Relaxed structures: Sn3SiGe4

One point defect at a time was put into Sn3SiGe4: Ge-on-Si antisite; Ge-on-Sn antisite (next to 2 Ge and 2 Sn); Sn vacancy (next to 2 Ge, 1 Si and 1 Sn). The perfect cell has 32 atoms. Its lattice was held, and the atoms relaxed.

Sn3SiGe4 (Amm2), relaxed in r2SCAN+D3(BJ):
{"group": "Amm2", "cell": {"a": 4.214, "b": 8.425, "c": 11.982}, "sites": [["Ge", "2b", 0.5, 0, 0.3781], ["Ge", "2b", 0.5, 0, 0.8661], ["Ge", "4e", 0.5, 0.2497, 0.7583], ["Si", "2a", 0, 0, 0.4917], ["Sn", "2a", 0, 0, 0.9915], ["Sn", "4d", 0, 0.2389, 0.628]]}

A neutral Ge-on-Si antisite in Sn3SiGe4 (Amm2), 32-atom cell, relaxed in r2SCAN:
{"group": "Imm2", "cell": {"a": 8.464, "b": 16.921, "c": 12.031}, "sites": [["Ge", "2b", 0, 0.5, 0.4919], ["Ge", "4d", 0, 0.1251, 0.3791], ["Ge", "4d", 0, 0.1252, 0.866], ["Ge", "4d", 0, 0.3731, 0.376], ["Ge", "4d", 0, 0.375, 0.8664], ["Ge", "8e", 0.2491, 0.1254, 0.7575], ["Ge", "8e", 0.2498, 0.1252, 0.2591], ["Si", "2a", 0, 0, 0.492], ["Si", "4d", 0, 0.2498, 0.4915], ["Sn", "2a", 0, 0, 0.9909], ["Sn", "2b", 0, 0.5, 0.9916], ["Sn", "4c", 0.239, 0, 0.628], ["Sn", "4c", 0.2422, 0.5, 0.6299], ["Sn", "4d", 0, 0.25, 0.9916], ["Sn", "8e", 0.2386, 0.2504, 0.6276]]}

A neutral Ge-on-Si antisite in Sn3SiGe4 (Amm2), 32-atom cell, relaxed in PBEsol:
{"group": "Imm2", "cell": {"a": 8.447, "b": 16.883, "c": 12.006}, "sites": [["Ge", "2a", 0, 0, 0.5086], ["Ge", "4d", 0, 0.125, 0.1339], ["Ge", "4d", 0, 0.127, 0.6239], ["Ge", "4d", 0, 0.3747, 0.1343], ["Ge", "4d", 0, 0.3749, 0.6206], ["Ge", "8e", 0.2492, 0.3747, 0.7407], ["Ge", "8e", 0.2496, 0.3746, 0.2424], ["Si", "2b", 0, 0.5, 0.5084], ["Si", "4d", 0, 0.2502, 0.5089], ["Sn", "2a", 0, 0, 0.0081], ["Sn", "2b", 0, 0.5, 0.0089], ["Sn", "4c", 0.2383, 0.5, 0.3721], ["Sn", "4c", 0.2417, 0, 0.37], ["Sn", "4d", 0, 0.25, 0.0081], ["Sn", "8e", 0.238, 0.2495, 0.3725]]}

A neutral Ge-on-Si antisite in Sn3SiGe4 (Amm2), 32-atom cell, relaxed in r2SCAN+D3(BJ):
{"group": "Imm2", "cell": {"a": 8.425, "b": 16.856, "c": 11.982}, "sites": [["Ge", "2b", 0, 0.5, 0.4918], ["Ge", "4d", 0, 0.1251, 0.379], ["Ge", "4d", 0, 0.1252, 0.8659], ["Ge", "4d", 0, 0.3732, 0.376], ["Ge", "4d", 0, 0.375, 0.8663], ["Ge", "8e", 0.2492, 0.1254, 0.7575], ["Ge", "8e", 0.2497, 0.1252, 0.2591], ["Si", "2a", 0, 0, 0.4919], ["Si", "4d", 0, 0.2499, 0.4915], ["Sn", "2a", 0, 0, 0.9908], ["Sn", "2b", 0, 0.5, 0.9916], ["Sn", "4c", 0.239, 0, 0.6281], ["Sn", "4c", 0.2422, 0.5, 0.6299], ["Sn", "4d", 0, 0.25, 0.9916], ["Sn", "8e", 0.2386, 0.2504, 0.6277]]}

A neutral Ge-on-Sn antisite (next to 2 Ge and 2 Sn) in Sn3SiGe4 (Amm2), 32-atom cell, relaxed in r2SCAN:
{"group": "Imm2", "cell": {"a": 8.464, "b": 16.921, "c": 12.031}, "sites": [["Ge", "2a", 0, 0, 0.9917], ["Ge", "4d", 0, 0.1194, 0.8746], ["Ge", "4d", 0, 0.125, 0.3777], ["Ge", "4d", 0, 0.3753, 0.3784], ["Ge", "4d", 0, 0.3755, 0.8624], ["Ge", "8e", 0.2471, 0.1236, 0.7614], ["Ge", "8e", 0.2479, 0.1243, 0.2553], ["Si", "2a", 0, 0, 0.4917], ["Si", "2b", 0, 0.5, 0.4914], ["Si", "4d", 0, 0.2499, 0.492], ["Sn", "2b", 0, 0.5, 0.9905], ["Sn", "4c", 0.2392, 0, 0.628], ["Sn", "4c", 0.249, 0.5, 0.6212], ["Sn", "4d", 0, 0.2506, 0.9915], ["Sn", "8e", 0.2383, 0.2483, 0.6291]]}

A neutral Ge-on-Sn antisite (next to 2 Ge and 2 Sn) in Sn3SiGe4 (Amm2), 32-atom cell, relaxed in PBEsol:
{"group": "Imm2", "cell": {"a": 8.447, "b": 16.883, "c": 12.006}, "sites": [["Ge", "2a", 0, 0, 0.0081], ["Ge", "4d", 0, 0.1195, 0.1255], ["Ge", "4d", 0, 0.125, 0.6221], ["Ge", "4d", 0, 0.3753, 0.6214], ["Ge", "4d", 0, 0.3755, 0.138], ["Ge", "8e", 0.2474, 0.1243, 0.7446], ["Ge", "8e", 0.2475, 0.1237, 0.2384], ["Si", "2a", 0, 0, 0.5086], ["Si", "2b", 0, 0.5, 0.5088], ["Si", "4d", 0, 0.2499, 0.5084], ["Sn", "2b", 0, 0.5, 0.0093], ["Sn", "4c", 0.2387, 0, 0.372], ["Sn", "4c", 0.2487, 0.5, 0.3789], ["Sn", "4d", 0, 0.2507, 0.0085], ["Sn", "8e", 0.2378, 0.2483, 0.3709]]}

A neutral Ge-on-Sn antisite (next to 2 Ge and 2 Sn) in Sn3SiGe4 (Amm2), 32-atom cell, relaxed in r2SCAN+D3(BJ):
{"group": "Imm2", "cell": {"a": 8.425, "b": 16.856, "c": 11.982}, "sites": [["Ge", "2a", 0, 0, 0.9917], ["Ge", "4d", 0, 0.1195, 0.8747], ["Ge", "4d", 0, 0.125, 0.3776], ["Ge", "4d", 0, 0.3753, 0.3783], ["Ge", "4d", 0, 0.3755, 0.8622], ["Ge", "8e", 0.2472, 0.1236, 0.7615], ["Ge", "8e", 0.2477, 0.1243, 0.2552], ["Si", "2a", 0, 0, 0.4916], ["Si", "2b", 0, 0.5, 0.4914], ["Si", "4d", 0, 0.2499, 0.4919], ["Sn", "2b", 0, 0.5, 0.9904], ["Sn", "4c", 0.2392, 0, 0.6281], ["Sn", "4c", 0.2492, 0.5, 0.6212], ["Sn", "4d", 0, 0.2507, 0.9914], ["Sn", "8e", 0.2383, 0.2483, 0.6292]]}
